Relaxed structures: Ba2BiTaO6

A uniaxial stress strained Ba2BiTaO6 along [11-20]. Positive strain is tensile. The atoms and the rest of the lattice relaxed, so that the only stress is the imposed one.

Ba2BiTaO6 (R-3), -0.8% uniaxial strain along [11-20], relaxed in PBEsol (VASP) (doubtful: the cells may differ in a second way, such as a distortion that only some of them made, so their differences needn't come from the stated change):
{"group": "P-1", "cell": {"a": 5.996, "b": 6.012, "c": 6.037, "alpha": 60.37, "beta": 60.8, "gamma": 60.24}, "sites": [["Ba", "2i", 0.2447, 0.2497, 0.2578], ["Bi", "1a", 0, 0, 0], ["O", "2i", 0.2291, 0.3104, 0.69], ["O", "2i", 0.2366, 0.7758, 0.684], ["O", "2i", 0.3441, 0.7268, 0.1984], ["Ta", "1h", 0.5, 0.5, 0.5]]}

Ba2BiTaO6 (R-3), -1.6% uniaxial strain along [11-20], relaxed in PBEsol (VASP) (doubtful: the cells may differ in a second way, such as a distortion that only some of them made, so their differences needn't come from the stated change):
{"group": "P-1", "cell": {"a": 5.977, "b": 6.007, "c": 6.051, "alpha": 60.32, "beta": 60.82, "gamma": 60.19}, "sites": [["Ba", "2i", 0.2449, 0.2484, 0.2584], ["Bi", "1a", 0, 0, 0], ["O", "2i", 0.2269, 0.3125, 0.6869], ["O", "2i", 0.2378, 0.7743, 0.686], ["O", "2i", 0.3443, 0.732, 0.1986], ["Ta", "1h", 0.5, 0.5, 0.5]]}

Ba2BiTaO6 (R-3), -2.4% uniaxial strain along [11-20], relaxed in PBEsol (VASP) (doubtful: the cells may differ in a second way, such as a distortion that only some of them made, so their differences needn't come from the stated change):
{"group": "P-1", "cell": {"a": 5.929, "b": 6.0, "c": 6.046, "alpha": 60.56, "beta": 61.1, "gamma": 60.66}, "sites": [["Ba", "2i", 0.2461, 0.2481, 0.2588], ["Bi", "1a", 0, 0, 0], ["O", "2i", 0.2181, 0.3206, 0.6885], ["O", "2i", 0.2472, 0.7758, 0.6844], ["O", "2i", 0.3438, 0.7359, 0.1994], ["Ta", "1h", 0.5, 0.5, 0.5]]}

Ba2BiTaO6 (R-3), -2.4% uniaxial strain along [11-20], other dimensions held, relaxed in PBEsol (VASP) (doubtful: the cells may differ in a second way, such as a distortion that only some of them made, so their differences needn't come from the stated change):
{"group": "P-1", "cell": {"a": 5.929, "b": 5.96, "c": 5.996, "alpha": 119.33, "beta": 90.0, "gamma": 119.83}, "sites": [["Ba", "2i", 0.2453, 0.4954, 0.742], ["Bi", "1a", 0, 0, 0], ["O", "2i", 0.2236, 0.0058, 0.3208], ["O", "2i", 0.2382, 0.5381, 0.3065], ["O", "2i", 0.3448, 0.0573, 0.8023], ["Ta", "1f", 0.5, 0, 0.5]]}
